Relaxed structures: MgZn2S3

In MgZn2S3, one Zn atom in 10 was replaced by Cd or In. All runs used one cell of 30 atoms, in which the atoms and the lattice relaxed.

MgZn2S3 (Cm), relaxed in r2SCAN (VASP):
{"group": "Cm", "cell": {"a": 6.71, "b": 11.619, "c": 3.866, "beta": 125.18}, "sites": [["Mg", "2a", 0.4995, 0.5, 0.999], ["S", "2a", 0.2653, 0, 0.7648], ["S", "4b", 0.2414, 0.3286, 0.7415], ["Zn", "4b", 0.4986, 0.1683, 0.999]]}

MgZn2S3 (started in Cm), relaxed in PBEsol (VASP) (doubtful: it relaxed to a cell whose proportions differ from the given one's by over 8%):
{"group": "Imm2", "cell": {"a": 3.848, "b": 11.574, "c": 5.467}, "sites": [["Mg", "2a", 0, 0, 0.9992], ["S", "2b", 0, 0.5, 0.7679], ["S", "4d", 0, 0.1721, 0.7402], ["Zn", "4d", 0, 0.3314, 0.9987]]}

Cd substituting for Zn in MgZn2S3 (Cm), 1 in 10, relaxed in r2SCAN (VASP):
30
Lattice="-5.8371 5.8419 -2.7563 5.8386 5.8434 2.7562 7.7832 0.0011 -5.5112" pbc="T T T"
S 3.856 5.858 -6.817
Zn 3.861 3.902 -5.541
Zn 3.94 7.816 -5.529
S 5.829 3.97 -4.27
S 1.942 3.832 -4.179
S 9.698 3.846 -4.179
S 5.874 7.833 -4.195
S 9.725 7.856 -4.177
S 2.097 7.841 -4.091
S 5.831 11.551 -4.149
Zn 1.898 1.966 -2.758
Cd 5.844 1.961 -2.752
Mg 9.694 5.841 -2.776
Zn 5.842 9.679 -2.763
Mg -1.958 5.83 -2.717
Mg 1.986 5.818 -2.741
Mg 5.84 5.869 -2.746
Zn 1.989 9.733 -2.735
S 0.016 9.665 -1.452
S -0.036 2.009 -1.425
S 3.919 9.694 -1.401
S 3.754 1.998 -1.334
S 3.91 5.835 -1.267
S 7.78 5.845 -1.28
S 0.025 5.86 -1.319
Zn 0.008 3.896 -0.042
Zn 3.87 3.886 0.029
Zn 0.021 7.811 -0.021
Zn 3.873 7.811 -0.005
Mg 5.841 5.826 2.708

Cd substituting for Zn in MgZn2S3 (Cm), 1 in 10, relaxed in PBEsol (VASP) (doubtful: it relaxed to a cell whose proportions differ from the given one's by over 8%):
30
Lattice="-5.8102 5.8192 -2.7461 5.8115 5.8208 2.7467 7.7475 0.0006 -5.4922" pbc="T T T"
S 3.84 5.834 -6.779
Zn 3.844 3.881 -5.523
Zn 3.922 7.784 -5.506
S 5.801 3.941 -4.257
S 1.932 3.808 -4.174
S 9.654 3.82 -4.168
S 5.847 7.806 -4.186
S 9.683 7.833 -4.17
S 2.083 7.818 -4.085
S 5.805 11.509 -4.121
Mg 9.648 5.819 -2.767
Zn 5.817 9.638 -2.759
Zn 1.886 1.964 -2.748
Cd 5.814 1.952 -2.741
Mg -1.947 5.806 -2.711
Mg 1.977 5.793 -2.734
Mg 5.812 5.843 -2.734
Zn 1.977 9.694 -2.728
S 0.016 9.619 -1.451
S -0.036 2.014 -1.425
S 3.902 9.648 -1.407
S 3.737 2 -1.336
S 0.026 5.838 -1.299
S 7.744 5.825 -1.26
S 3.891 5.814 -1.247
Zn 0.006 3.883 -0.037
Zn 3.854 3.87 0.032
Zn 0.023 7.784 -0.017
Zn 3.858 7.787 -0.007
Mg 5.817 5.807 2.695

In substituting for Zn in MgZn2S3 (Cm), 1 in 10, spin-polarized, relaxed in r2SCAN (VASP):
30
Lattice="-5.9025 5.8084 -2.7124 5.9017 5.8471 2.7959 7.8698 -0.04 -5.509" pbc="T T T"
S 3.927 5.781 -6.759
Zn 3.92 3.824 -5.479
Zn 7.843 3.812 -5.492
Zn 4.073 7.75 -5.485
S 1.941 3.845 -4.187
S 9.782 3.814 -4.154
S 5.899 11.428 -4.219
S 5.883 3.78 -4.146
S 5.991 7.743 -4.14
S 9.834 7.831 -4.142
S 2.3 7.856 -3.986
Zn 1.819 2 -2.769
Mg 9.759 5.812 -2.769
Mg -1.964 5.836 -2.674
Mg 1.991 5.806 -2.694
Mg 5.895 5.773 -2.697
Zn 5.901 9.623 -2.741
Zn 2.046 9.746 -2.658
In 5.908 1.698 -2.538
S -0.087 2.002 -1.416
S 0.03 9.624 -1.433
S 3.613 2.06 -1.283
S 0.017 5.827 -1.258
S 7.857 5.876 -1.25
S 3.992 9.719 -1.343
S 3.944 5.85 -1.238
Zn 0.042 7.792 0.025
Zn 3.899 7.825 0.033
Mg 0.063 11.611 -0.001
Zn 3.883 3.934 0.076

In substituting for Zn in MgZn2S3 (Cm), 1 in 10, spin-polarized, relaxed in PBEsol (VASP) (doubtful: it relaxed to a cell whose proportions differ from the given one's by over 8%):
30
Lattice="-5.8722 5.8118 -2.7441 5.8747 5.8215 2.7592 7.8296 -0.0054 -5.4996" pbc="T T T"
S 3.868 5.819 -6.784
Zn 3.87 3.867 -5.528
Zn 4.035 7.774 -5.52
S 5.854 3.923 -4.276
S 1.939 3.807 -4.192
S 9.739 3.824 -4.167
S 5.957 7.793 -4.196
S 9.788 7.832 -4.181
S 5.867 11.478 -4.177
S 2.276 7.806 -4.017
Zn 1.828 1.967 -2.765
Mg 9.729 5.822 -2.774
Zn 5.879 9.629 -2.768
Mg -1.976 5.795 -2.68
Mg 2.017 5.766 -2.711
Mg 5.867 5.832 -2.738
Zn 2.029 9.706 -2.711
In 5.882 1.916 -2.614
S 0.03 9.601 -1.476
S -0.082 2.013 -1.434
S 3.967 9.666 -1.398
S 3.615 2.003 -1.281
S 0.034 5.835 -1.306
S 7.815 5.829 -1.268
S 3.944 5.808 -1.237
Zn 0.005 3.876 -0.039
Zn 0.049 7.782 -0.019
Zn 3.884 7.793 -0.008
Zn 3.877 3.884 0.061
Mg 5.897 5.795 2.678
